Tetragonal Mg3ZnAg2 from first principles

This crystal was built from Mg3AuAg2 (P4/mmm) by replacing Au by Zn.

Method
The geometry is from r2SCAN (our DFT code, 500 eV cutoff) under symmetry constraints. Values from the hybrid HSE06 (our DFT code) follow a separate relaxation.

Computing times, on virtual CPUs of a shared AMD EPYC server
Method | k-points | One run
r2SCAN (our DFT code) | 11×11×4 | 41 s on 1 CPU
r2SCAN+SOC (our DFT code) | 11×11×4 | 1.7 min on 2 CPUs
MS-PBEl (VASP) | 11×11×4 | not given
HSE06 (our DFT code) | 9×9×3 | 44 s on 4 CPUs
One run is the wall time to compute the 6-atom cell from scratch, at fixed geometry with those k-points, plus any analysis of its bands, orbitals and charges, which differs between methods.

The plasma energy is the unscreened one, from the bands' slopes on the Fermi surface, which was sampled on a fine grid of its own, and not on the k-mesh. It is not the plasmon's energy, which is shifted by transitions between bands. Among metals that have been measured, Drude fits to optical data mostly come within 10% of such values for simple and noble metals. They are up to about 40% lower for transition metals and their compounds, and lower still for strongly correlated ones. The mean over directions is a root mean square. The resistivity is only the part that phonons cause in a perfect, ordered crystal, by the Boltzmann equation with harmonic phonons and no thermal expansion. In tests, half of 74 compounds measured 1.1 to 2 times r2SCAN's value, or 1.2 to 2.1 times PBEsol's, in part from their defects. A quarter measured more, carbides often several times as much, and a few about a third less than was computed. The mean over directions is the inverse of the mean conductivity, and is near a polycrystal's value. HSE06 tends to make a metal's bands too wide and its moments too large, so a GGA is often nearer to measurement.

Properties
Property | Method and value
Formation energy (eV/atom) | r2SCAN gives −0.164, HSE06 gives −0.181
Volume per atom (Å³) | r2SCAN gives 17.80, HSE06 gives 18.26
Resistivity from phonons at 300 K (mean over directions), in μΩ cm | r2SCAN gives 6.02
Drude plasma energy (mean over directions), in eV | r2SCAN gives 7.77

It has no band gap in r2SCAN. It has none in HSE06 either.

Stability
At 0 K, r2SCAN finds no imaginary vibration in a supercell of 192 atoms, though PBEsol in our DFT code finds it unstable against strain.

Structure
The crystal is tetragonal (P4/mmm). Its primitive cell in extended XYZ format, in Å:
6
Lattice="3.2934 0 0 0 3.2934 0 0 0 9.8464" pbc="T T T"
Mg 0 0 0
Mg 0 0 3.299
Mg 0 0 6.547
Ag 1.647 1.647 1.66
Ag 1.647 1.647 8.186
Zn 1.647 1.647 4.923